Tetragonal La5TlSe4 from first principles

This crystal was modelled from La5InSe4 (I4/m) by replacing In by Tl.

r2SCAN: meta-GGA DFT (VASP), gave the structure
PBEsol: plane-wave DFT (VASP), relaxed for itself
PET-OMat-S: machine-learned potential, relaxed for itself
SG4: plane-wave DFT (VASP), relaxed for itself

Computing times, on virtual CPUs of a shared Intel Xeon server
Method | k-points | One run
r2SCAN (VASP) | 6×6×6 | 16 min on 16 CPUs
PBEsol (VASP) | 6×6×6 | 3 min on 4 CPUs
SG4 (VASP) | 6×6×6 | 2.9 min on 4 CPUs
PET-OMat-S | n/a | under 1 s on 1 CPU
One run is the wall time to compute the 10-atom cell from scratch, at fixed geometry with those k-points, plus any analysis of its bands, orbitals and charges, which differs between methods.

SG4 is a GGA for solids, built on the semiclassical atom's expansion to fourth order. The density of states is a broadened average over interpolated bands, and can be 20% or more from the value at the Fermi level itself.

Method | Formation energy (eV/atom) | Volume per atom (Å³) | Bulk modulus (GPa) | Density of states at E_F (states/eV per atom)
r2SCAN | −1.926 | 29.93 | n/a | 0.45
PBEsol | −1.687 | 28.58 | n/a | 0.49
PET-OMat-S | −1.656 | 29.94 | 58 | n/a
SG4 | −1.678 | 28.42 | n/a | 0.48

It has no band gap in r2SCAN, and the states at the Fermi level are mainly La d and La f.

At 0 K, PET-OMat-S finds no imaginary vibration in a supercell of 80 atoms.

{"space_group": "I4/m (No. 87)", "abc_angstrom": [9.831, 9.831, 6.195], "angles": [90, 90, 90], "sites": [["Se", "8h", 0.3008, 0.1021, 0], ["Tl", "2b", 0, 0, 0.5], ["La", "2a", 0, 0, 0], ["La", "8h", 0.1946, 0.3978, 0]]}